Relaxed structures: HfZrNb2O8

Biaxial strain was applied to HfZrNb2O8 in the (001) plane. Positive strain is tensile. Indices refer to the conventional cell of the ordered crystal (Pmm2). On the tetragonal axes of the simpler crystal in which Nb and Zr aren't told apart, (001) is of the type {001}. The atoms and the rest of the lattice relaxed, so that the only stress is the imposed one.

HfZrNb2O8 (Pmm2), relaxed in PBE (VASP):
{"group": "Pmm2", "cell": {"a": 3.577, "b": 3.588, "c": 10.363}, "sites": [["Hf", "1a", 0, 0, 0.5025], ["Nb", "1a", 0, 0, 0.9988], ["Nb", "1d", 0.5, 0.5, 0.7506], ["O", "1b", 0, 0.5, 0.0919], ["O", "1b", 0, 0.5, 0.3484], ["O", "1b", 0, 0.5, 0.6005], ["O", "1b", 0, 0.5, 0.8455], ["O", "1c", 0.5, 0, 0.1484], ["O", "1c", 0.5, 0, 0.4046], ["O", "1c", 0.5, 0, 0.6571], ["O", "1c", 0.5, 0, 0.9035], ["Zr", "1d", 0.5, 0.5, 0.2482]]}

HfZrNb2O8 (Pmm2), +0.75% biaxial strain in the (001) plane, relaxed in PBE (VASP):
{"group": "Pmm2", "cell": {"a": 3.605, "b": 3.615, "c": 10.322}, "sites": [["Hf", "1a", 0, 0, 0.5026], ["Nb", "1a", 0, 0, 0.9987], ["Nb", "1d", 0.5, 0.5, 0.7507], ["O", "1b", 0, 0.5, 0.0913], ["O", "1b", 0, 0.5, 0.3478], ["O", "1b", 0, 0.5, 0.6001], ["O", "1b", 0, 0.5, 0.8452], ["O", "1c", 0.5, 0, 0.1488], ["O", "1c", 0.5, 0, 0.4051], ["O", "1c", 0.5, 0, 0.6577], ["O", "1c", 0.5, 0, 0.9039], ["Zr", "1d", 0.5, 0.5, 0.2482]]}

HfZrNb2O8 (Pmm2), +1.5% biaxial strain in the (001) plane, relaxed in PBE (VASP):
{"group": "Pmm2", "cell": {"a": 3.631, "b": 3.642, "c": 10.286}, "sites": [["Hf", "1a", 0, 0, 0.5026], ["Nb", "1a", 0, 0, 0.9986], ["Nb", "1d", 0.5, 0.5, 0.7508], ["O", "1b", 0, 0.5, 0.0906], ["O", "1b", 0, 0.5, 0.3472], ["O", "1b", 0, 0.5, 0.5996], ["O", "1b", 0, 0.5, 0.8447], ["O", "1c", 0.5, 0, 0.1493], ["O", "1c", 0.5, 0, 0.4057], ["O", "1c", 0.5, 0, 0.6584], ["O", "1c", 0.5, 0, 0.9044], ["Zr", "1d", 0.5, 0.5, 0.2481]]}

HfZrNb2O8 (Pmm2), +2.25% biaxial strain in the (001) plane, relaxed in PBE (VASP):
{"group": "Pmm2", "cell": {"a": 3.658, "b": 3.669, "c": 10.254}, "sites": [["Hf", "1a", 0, 0, 0.5027], ["Nb", "1a", 0, 0, 0.9985], ["Nb", "1d", 0.5, 0.5, 0.7509], ["O", "1b", 0, 0.5, 0.0899], ["O", "1b", 0, 0.5, 0.3465], ["O", "1b", 0, 0.5, 0.599], ["O", "1b", 0, 0.5, 0.8442], ["O", "1c", 0.5, 0, 0.1499], ["O", "1c", 0.5, 0, 0.4063], ["O", "1c", 0.5, 0, 0.6591], ["O", "1c", 0.5, 0, 0.9049], ["Zr", "1d", 0.5, 0.5, 0.248]]}

HfZrNb2O8 (Pmm2), +2.25% biaxial strain in the (001) plane, other dimensions held, relaxed in PBE (VASP):
{"group": "Pmm2", "cell": {"a": 3.658, "b": 3.669, "c": 10.361}, "sites": [["Hf", "1a", 0, 0, 0.5026], ["Nb", "1a", 0, 0, 0.9987], ["Nb", "1d", 0.5, 0.5, 0.7507], ["O", "1b", 0, 0.5, 0.0883], ["O", "1b", 0, 0.5, 0.3449], ["O", "1b", 0, 0.5, 0.5972], ["O", "1b", 0, 0.5, 0.8422], ["O", "1c", 0.5, 0, 0.1517], ["O", "1c", 0.5, 0, 0.408], ["O", "1c", 0.5, 0, 0.6607], ["O", "1c", 0.5, 0, 0.9069], ["Zr", "1d", 0.5, 0.5, 0.2481]]}
